Hexagonal ScTi3Bi2P2 from first principles

This crystal was built from HfTi3Bi2P2 (P3m1) by replacing Hf by Sc, then rearranging the Ti and Sc atoms into a pattern of space group P3m1.

Our DFT code relaxed the cell in r2SCAN, with our DFT code's soft PAW datasets, plane waves to 500 eV, Gaussian smearing of 0.1 eV. That geometry also served for the hybrid HSE06 (our DFT code). A copy was also relaxed with PBEsol (our DFT code).

Computing times, on virtual CPUs of a shared AMD EPYC server
Method | k-points | One run
r2SCAN (our DFT code) | 10×10×1 | 72 s on 1 CPU
r2SCAN (VASP) | 10×10×1 | not given
PBEsol (our DFT code) | 10×10×1 | 53 s on 1 CPU
rMS-RPBEl (VASP) | 10×10×1 | not given
r2SCAN+SOC (our DFT code) | 10×10×1 | 2 min on 2 CPUs
HSE06 (our DFT code) | 10×10×1 | 64 s on 8 CPUs
One run is the wall time to compute the 16-atom cell from scratch, at fixed geometry with those k-points, plus any analysis of its bands, orbitals and charges, which differs between methods.

The formation energy's elemental references include orthorhombic P. HSE06 tends to make a metal's bands too wide and its moments too large, so a GGA is often nearer to measurement. The density of states is a broadened average over interpolated bands, and can be 20% or more from the value at the Fermi level itself.

The crystal is hexagonal, P-6m2 (No. 187), with a = 3.707 Å, c = 26.418 Å. Its sites are P 2h (1/3, 2/3, 0.1212), 2h (1/3, 2/3, 0.3782); Ti 2i (2/3, 1/3, 0.0752), 2i (2/3, 1/3, 0.4255), 2g (0, 0, 0.1670); Sc 2g (0, 0, 0.3236); Bi 2i (2/3, 1/3, 0.2415), 1a (0, 0, 0), 1b (0, 0, 1/2).

At 0 K, PBEsol finds no imaginary vibration at the zone centre. In r2SCAN another ordering, of space group P-3m1, lies 10 meV/atom lower.

Property | Method and value
Formation energy (eV/atom) | r2SCAN gives −0.937, PBEsol gives −0.907
Volume per atom (Å³) | r2SCAN gives 19.65, PBEsol gives 19.06
Bulk modulus (GPa) | PBEsol gives 103
Density of states within 0.4 eV of E_F (states/eV per atom) | r2SCAN gives 0.62, HSE06 gives 0.48, PBEsol gives 0.64
Shear modulus (GPa) | PBEsol gives 47
Debye temperature from elasticity (K) | PBEsol gives 316

It has no band gap in r2SCAN, and the states at the Fermi level are mainly Ti d. It has none in HSE06 either.